Relaxed structures: SnSi2Ge3

In SnSi2Ge3, one Sn atom in 4 was replaced by Al, In or Sb. All runs used one cell of 24 atoms, in which the atoms and the lattice relaxed.

Al substituting for Sn in SnSi2Ge3 (P3m1), 1 in 4, relaxed in PBEsol (GPAW):
{"group": "P3m1", "cell": {"a": 8.012, "c": 10.01}, "sites": [["Al", "1a", 0, 0, 0.344], ["Ge", "1a", 0, 0, 0.592], ["Ge", "1b", "1/3", "2/3", 0.233], ["Ge", "1c", "2/3", "1/3", 0.9179], ["Ge", "3d", 0.0001, 0.5, 0.5985], ["Ge", "3d", 0.1668, 0.3336, 0.9147], ["Ge", "3d", 0.3121, 0.1561, 0.2318], ["Si", "1b", "1/3", "2/3", 0.9939], ["Si", "1c", "2/3", "1/3", 0.6765], ["Si", "3d", 0.1654, 0.3309, 0.6739], ["Si", "3d", 0.3323, 0.1662, 0.9939], ["Sn", "3d", 0.5039, 0.0078, 0.3347]]}

In substituting for Sn in SnSi2Ge3 (P3m1), 1 in 4, relaxed in PBEsol (GPAW):
{"group": "P3m1", "cell": {"a": 8.047, "c": 10.07}, "sites": [["Ge", "1a", 0, 0, 0.6034], ["Ge", "1b", "1/3", "2/3", 0.2341], ["Ge", "1c", "2/3", "1/3", 0.9135], ["Ge", "3d", 0.0001, 0.5, 0.598], ["Ge", "3d", 0.1678, 0.3355, 0.916], ["Ge", "3d", 0.3245, 0.1622, 0.2278], ["In", "1a", 0, 0, 0.3472], ["Si", "1b", "1/3", "2/3", 0.9964], ["Si", "1c", "2/3", "1/3", 0.674], ["Si", "3d", 0.1668, 0.3336, 0.6762], ["Si", "3d", 0.334, 0.167, 0.9911], ["Sn", "3d", 0.5027, 0.0054, 0.3348]]}
